Computed properties of Fe2Co2PtNi7 (Pmm2)

The starting structure is that of Ni3Fe (Pm-3m), with 2/9 of the Ni replaced by Co and 1/3 of the Fe replaced by Pt in one ordered arrangement.

Quantum ESPRESSO relaxed the cell in PBEsol, with GBRV 1.5 ultrasoft PBEsol pseudopotentials, cutoffs of 45 Ry for the orbitals and 360 Ry for the density, and Gaussian smearing of 0.1 eV. That geometry also served for r2SCAN (VASP). A copy was also relaxed with the machine-learned potential PET-OMat-S.

Computing times, on virtual CPUs of a shared server
Method | k-points | One run
PBEsol (Quantum ESPRESSO) | 8×8×3 | 16 min on 16 CPUs
r2SCAN (VASP) | 8×8×3 | not given
PET-OMat-S | n/a | under 1 s on 1 CPU
One run is the wall time to compute the 12-atom cell from scratch, at fixed geometry with those k-points, plus any analysis of its bands, orbitals and charges, which differs between methods.

The density of states is a broadened average over interpolated bands, and can be 20% or more from the value at the Fermi level itself. The spins were started parallel, and another order may lie lower.

The crystal is orthorhombic (Pmm2). Its primitive cell in extended XYZ format, in Å:
12
Lattice="3.5379 0 0 0 3.5352 0 0 0 10.5305" pbc="T T T"
Fe 0 0 10.498
Fe 0 0 7.042
Co 0 1.768 5.342
Co 1.769 1.768 3.533
Ni 0 1.768 1.659
Ni 1.769 1.768 10.477
Ni 1.769 0 1.677
Ni 1.769 0 5.351
Ni 0 1.768 8.776
Ni 1.769 1.768 7.067
Ni 1.769 0 8.771
Pt 0 0 3.52

Property | Method and value
Formation energy (eV/atom) | PBEsol gives −0.062, PET-OMat-S gives −0.065
Bulk modulus (GPa) | PET-OMat-S gives 172
Density of states within 0.4 eV of E_F (states/eV per atom) | PBEsol gives 0.97, r2SCAN gives 0.75

At 0 K, PET-OMat-S finds no imaginary vibration in a supercell of 48 atoms.